Computed properties of NdOBiS2 (P4/nmm)

NdOBiS2 was built from CeOBiS2 (P4/nmm) by replacing Ce by Nd.

How was it computed?
Structure relaxed by rev-vdW-DF2 in the program VASP. Also run on that structure: rev-vdW-DF2+SOC (VASP).

Computing times, on virtual CPUs of a shared Intel Xeon server
Method | k-points | One run
rev-vdW-DF2 (VASP) | 8×8×3 | 6.1 min on 16 CPUs
rev-vdW-DF2+SOC (VASP) | 8×8×3 | 23 min on 8 CPUs
MVS (VASP) | 8×8×3 | 45 min on 4 CPUs
HSE06+D3(BJ) (VASP) | 5×5×1 | 22 min on 16 CPUs
One run is the wall time to compute the 10-atom cell from scratch, at fixed geometry with those k-points, plus any analysis of its bands, orbitals and charges, which differs between methods.

The formation energy's elemental references include the S8 molecule. rev-vdW-DF2: Without U the 4f levels lie too near the Fermi level. rev-vdW-DF2+SOC: Without U the 4f levels lie too near the Fermi level; the spins' axis needn't be the easy one; such a functional's orbital moments tend to be too small, by 30 to 50% in metallic Fe and Co and several times over in CoO; the orbital moments and any gap depend on which of an open shell's states the run finds, which needn't be the lowest. The spins were started parallel, and another order may lie lower.

Where are the atoms?
The crystal is tetragonal (P4/nmm). Its primitive cell in JSON:
{"lattice_angstrom": [[3.9789, 0.0, 0.0], [0.0, 3.9789, 0.0], [0.0, 0.0, 13.7621]], "species": ["O", "O", "S", "S", "S", "S", "Nd", "Nd", "Bi", "Bi"], "fractional": [[0.0, 0.0, 0.0], [0.5, 0.5, 0.0], [0.5, 0.0, 0.3904], [0.0, 0.5, 0.6096], [0.5, 0.0, 0.8154], [0.0, 0.5, 0.1846], [0.5, 0.0, 0.0868], [0.0, 0.5, 0.9132], [0.5, 0.0, 0.6311], [0.0, 0.5, 0.3689]]}

What does the calculation predict?
Formation energy (eV/atom): rev-vdW-DF2 gives −1.840
Spin moment per atom (μB): rev-vdW-DF2 gives 0.59, rev-vdW-DF2+SOC gives 0.57
Volume per atom (Å³): rev-vdW-DF2 gives 21.79

It has no band gap in rev-vdW-DF2, and the states at the Fermi level are mainly Nd f. MVS in the program VASP disagrees on the band gap, giving 0.65 eV.

What has been measured?
The measured lattice constant a is 3.98 Å (quoted by Hirayama et al., 2019; one of 2 reports), while rev-vdW-DF2 gives 3.979 Å. The measured lattice constant c is 13.464 Å (quoted by Wu et al., 2014; one of 2 reports), while rev-vdW-DF2 gives 13.762 Å. The measured volume per atom is 21.48 Å³ (quoted by Hirayama et al., 2019; one of 2 reports), while rev-vdW-DF2 gives 21.79 Å³.